Crystal record: MgMn3Se4 (P-4m2)

MgMn3Se4 was derived from MgMn3Te4 (P-4m2) by replacing Te by Se.

How was it computed?
The geometry is from PBEsol (VASP, 500 eV cutoff) under symmetry constraints. Single-point runs followed with the hybrid HSE06 (VASP). Values from the machine-learned potential SevenNet-0 follow a separate relaxation.

Computing times, on virtual CPUs of a shared server
Method | k-points | One run
PBEsol (VASP) | 4×4×2 | not given
r2SCAN (GPAW) | 4×4×2 | 18 min on 8 CPUs
HSE06 (VASP) | 2×2×1 | not given
SevenNet-0 | n/a | under 1 s on 1 CPU
One run is the wall time to compute the 16-atom cell from scratch, at fixed geometry with those k-points, plus any analysis of its bands, orbitals and charges, which differs between methods.

The formation energy's elemental references include antiferromagnetic fcc Mn. Bulk MgMn3Se4 was computed with one antiparallel order, which can lower its symmetry. At its relaxed geometry under PBEsol, the parallel order ends about 285 meV per magnetic atom higher, and no other order was tried.

Where are the atoms?
The crystal is tetragonal (P-4m2). Its 16-atom cell in extended XYZ format, in Å:
16
Lattice="4.0634 -4.0634 0 -4.0634 -4.0634 0 0 0 -11.5527" pbc="T T T"
Mg 0 0 0
Mg 0 -4.063 0
Mn -2.032 -2.032 -2.961
Mn 0 0 -5.776
Mn -2.032 -2.032 -8.591
Mn 2.032 -2.032 -2.961
Mn 0 -4.063 -5.776
Mn 2.032 -2.032 -8.591
Se 0 -6.095 -4.37
Se -2.032 -4.063 -7.183
Se 0 -6.095 -10
Se -2.032 -4.063 -1.553
Se 0 -2.032 -4.37
Se 2.032 -4.063 -7.183
Se 0 -2.032 -10
Se 2.032 -4.063 -1.553

What is known of its stability?
At 0 K, SevenNet-0 finds no imaginary vibration in a supercell of 64 atoms.

What does the calculation predict?
Property | PBEsol | HSE06 | SevenNet-0
Band gap (eV) | 1.26 | 3.30 | n/a
Formation energy (eV/atom) | −0.537 | n/a | −0.595
Volume per atom (Å³) | 23.84 | n/a | 26.50
Bulk modulus (GPa) | n/a | n/a | 51

In PBEsol the gap is indirect; the valence edge is mainly Mn d and Se p; the conduction edge is mainly Mn d.